Relaxed structures: Na3Cl2I

One point defect at a time was put into strained Na3Cl2I: I vacancy; H interstitial. The perfect cell has 24 atoms. Its lattice was held, and the atoms relaxed.

Na3Cl2I (P-3m1), under +2.4% of biaxial strain in the (0001) plane (on the ordered crystal's own axes), relaxed in PBE (Quantum ESPRESSO):
{"group": "P-3m1", "cell": {"a": 4.328, "c": 10.216}, "sites": [["Cl", "2d", "1/3", "2/3", 0.1522], ["I", "1b", 0, 0, 0.5], ["Na", "1a", 0, 0, 0], ["Na", "2d", "1/3", "2/3", 0.6951]]}

A neutral H interstitial in Na3Cl2I (P-3m1), under +2.4% of biaxial strain in the (0001) plane (on the ordered crystal's own axes), 24-atom cell, spin-polarized, relaxed in PBE (Quantum ESPRESSO):
{"group": "P3m1", "cell": {"a": 8.656, "c": 10.216}, "sites": [["Cl", "1b", "1/3", "2/3", 0.1607], ["Cl", "1c", "2/3", "1/3", 0.8532], ["Cl", "3d", 0.1723, 0.3446, 0.8577], ["Cl", "3d", 0.3342, 0.1671, 0.1571], ["H", "1a", 0, 0, 0.7194], ["I", "1a", 0, 0, 0.4905], ["I", "3d", 0.5002, 0.0004, 0.507], ["Na", "1a", 0, 0, 0.9974], ["Na", "1b", "1/3", "2/3", 0.7026], ["Na", "1c", "2/3", "1/3", 0.3107], ["Na", "3d", 0.1702, 0.3405, 0.3058], ["Na", "3d", 0.3319, 0.1659, 0.7043], ["Na", "3d", 0.5004, 0.0008, 0.0058]]}
